Relaxed structures: Mg3Au2Zn

In Mg3Au2Zn, one Au atom in 16 was replaced by Pt or Hg. All runs used one cell of 48 atoms, in which the atoms and the lattice relaxed.

Mg3Au2Zn (P4/mmm), relaxed in r2SCAN:
{"group": "P4/mmm", "cell": {"a": 3.317, "c": 9.512}, "sites": [["Au", "2h", 0.5, 0.5, 0.1693], ["Mg", "1a", 0, 0, 0], ["Mg", "2g", 0, 0, 0.3303], ["Zn", "1d", 0.5, 0.5, 0.5]]}

Mg3Au2Zn (P4/mmm), relaxed in HSE06:
{"group": "P4/mmm", "cell": {"a": 3.348, "c": 9.529}, "sites": [["Au", "2h", 0.5, 0.5, 0.1682], ["Mg", "1a", 0, 0, 0], ["Mg", "2g", 0, 0, 0.328], ["Zn", "1d", 0.5, 0.5, 0.5]]}

Pt substituting for Au in Mg3Au2Zn (P4/mmm), 1 in 16, relaxed in r2SCAN:
{"group": "I4mm", "cell": {"a": 9.341, "c": 19.085}, "sites": [["Au", "2a", 0, 0, 0.4158], ["Au", "2a", 0, 0, 0.5837], ["Au", "2a", 0, 0, 0.9149], ["Au", "4b", 0, 0.5, 0.0853], ["Au", "4b", 0, 0.5, 0.4173], ["Au", "8c", 0.2496, 0.2496, 0.0844], ["Au", "8c", 0.2497, 0.2497, 0.4157], ["Mg", "8d", 0, 0.2451, 0.0014], ["Mg", "8d", 0, 0.2461, 0.1639], ["Mg", "8d", 0, 0.2487, 0.6653], ["Mg", "8d", 0, 0.2501, 0.3343], ["Mg", "8d", 0, 0.2506, 0.5002], ["Mg", "8d", 0, 0.2519, 0.8352], ["Pt", "2a", 0, 0, 0.0856], ["Zn", "2a", 0, 0, 0.2473], ["Zn", "2a", 0, 0, 0.7522], ["Zn", "4b", 0, 0.5, 0.2478], ["Zn", "8c", 0.2498, 0.2498, 0.7497]]}

Pt substituting for Au in Mg3Au2Zn (P4/mmm), 1 in 16, relaxed in PBEsol:
{"group": "I4mm", "cell": {"a": 9.32, "c": 18.979}, "sites": [["Au", "2a", 0, 0, 0.416], ["Au", "2a", 0, 0, 0.5836], ["Au", "2a", 0, 0, 0.9151], ["Au", "4b", 0, 0.5, 0.085], ["Au", "4b", 0, 0.5, 0.4173], ["Au", "8c", 0.2495, 0.2495, 0.0843], ["Au", "8c", 0.2497, 0.2497, 0.4159], ["Mg", "8d", 0, 0.2453, 0.0013], ["Mg", "8d", 0, 0.2464, 0.1639], ["Mg", "8d", 0, 0.2488, 0.6653], ["Mg", "8d", 0, 0.25, 0.3343], ["Mg", "8d", 0, 0.2505, 0.5002], ["Mg", "8d", 0, 0.2519, 0.8352], ["Pt", "2a", 0, 0, 0.0855], ["Zn", "2a", 0, 0, 0.2471], ["Zn", "2a", 0, 0, 0.7521], ["Zn", "4b", 0, 0.5, 0.2479], ["Zn", "8c", 0.2498, 0.2498, 0.7497]]}

Pt substituting for Au in Mg3Au2Zn (P4/mmm), 1 in 16, relaxed in HSE06:
{"group": "I4mm", "cell": {"a": 9.418, "c": 19.134}, "sites": [["Au", "2a", 0, 0, 0.4164], ["Au", "2a", 0, 0, 0.5831], ["Au", "2a", 0, 0, 0.9153], ["Au", "4b", 0, 0.5, 0.0848], ["Au", "4b", 0, 0.5, 0.418], ["Au", "8c", 0.2497, 0.2497, 0.4163], ["Au", "8c", 0.2499, 0.2499, 0.0839], ["Mg", "8d", 0, 0.2443, 0.0015], ["Mg", "8d", 0, 0.2455, 0.1625], ["Mg", "8d", 0, 0.2486, 0.6642], ["Mg", "8d", 0, 0.2499, 0.3354], ["Mg", "8d", 0, 0.2506, 0.5001], ["Mg", "8d", 0, 0.2521, 0.8364], ["Pt", "2a", 0, 0, 0.0854], ["Zn", "2a", 0, 0, 0.247], ["Zn", "2a", 0, 0, 0.7524], ["Zn", "4b", 0, 0.5, 0.2475], ["Zn", "8c", 0.2499, 0.2499, 0.7497]]}

Hg substituting for Au in Mg3Au2Zn (P4/mmm), 1 in 16, relaxed in r2SCAN:
{"group": "I4mm", "cell": {"a": 9.43, "c": 18.973}, "sites": [["Au", "2a", 0, 0, 0.4164], ["Au", "2a", 0, 0, 0.5859], ["Au", "2a", 0, 0, 0.917], ["Au", "4b", 0, 0.5, 0.0836], ["Au", "4b", 0, 0.5, 0.4121], ["Au", "8c", 0.2489, 0.2489, 0.085], ["Au", "8c", 0.25, 0.25, 0.9149], ["Hg", "2a", 0, 0, 0.0842], ["Mg", "8d", 0, 0.2468, 0.8344], ["Mg", "8d", 0, 0.2481, 0.3352], ["Mg", "8d", 0, 0.2497, 0.5001], ["Mg", "8d", 0, 0.2517, 0.665], ["Mg", "8d", 0, 0.2564, 0.9982], ["Mg", "8d", 0, 0.2567, 0.167], ["Zn", "2a", 0, 0, 0.25], ["Zn", "2a", 0, 0, 0.7472], ["Zn", "4b", 0, 0.5, 0.2538], ["Zn", "8c", 0.2499, 0.2499, 0.7503]]}

Hg substituting for Au in Mg3Au2Zn (P4/mmm), 1 in 16, relaxed in PBEsol:
{"group": "I4mm", "cell": {"a": 9.407, "c": 18.872}, "sites": [["Au", "2a", 0, 0, 0.4165], ["Au", "2a", 0, 0, 0.5856], ["Au", "2a", 0, 0, 0.9171], ["Au", "4b", 0, 0.5, 0.0834], ["Au", "4b", 0, 0.5, 0.4123], ["Au", "8c", 0.249, 0.249, 0.0848], ["Au", "8c", 0.25, 0.25, 0.9151], ["Hg", "2a", 0, 0, 0.0843], ["Mg", "8d", 0, 0.2468, 0.8344], ["Mg", "8d", 0, 0.248, 0.3352], ["Mg", "8d", 0, 0.2498, 0.5], ["Mg", "8d", 0, 0.2517, 0.665], ["Mg", "8d", 0, 0.2562, 0.9982], ["Mg", "8d", 0, 0.2567, 0.167], ["Zn", "2a", 0, 0, 0.25], ["Zn", "2a", 0, 0, 0.7471], ["Zn", "4b", 0, 0.5, 0.2539], ["Zn", "8c", 0.2499, 0.2499, 0.7503]]}

Hg substituting for Au in Mg3Au2Zn (P4/mmm), 1 in 16, relaxed in HSE06:
{"group": "I4mm", "cell": {"a": 9.491, "c": 19.114}, "sites": [["Au", "2a", 0, 0, 0.417], ["Au", "2a", 0, 0, 0.5855], ["Au", "2a", 0, 0, 0.9177], ["Au", "4b", 0, 0.5, 0.0829], ["Au", "4b", 0, 0.5, 0.4123], ["Au", "8c", 0.2489, 0.2489, 0.0846], ["Au", "8c", 0.25, 0.25, 0.9153], ["Hg", "2a", 0, 0, 0.0839], ["Mg", "8d", 0, 0.2465, 0.8354], ["Mg", "8d", 0, 0.2479, 0.3362], ["Mg", "8d", 0, 0.2497, 0.5], ["Mg", "8d", 0, 0.2518, 0.664], ["Mg", "8d", 0, 0.2567, 0.9982], ["Mg", "8d", 0, 0.2573, 0.1661], ["Zn", "2a", 0, 0, 0.2496], ["Zn", "2a", 0, 0, 0.747], ["Zn", "4b", 0, 0.5, 0.2541], ["Zn", "8c", 0.2499, 0.2499, 0.7503]]}
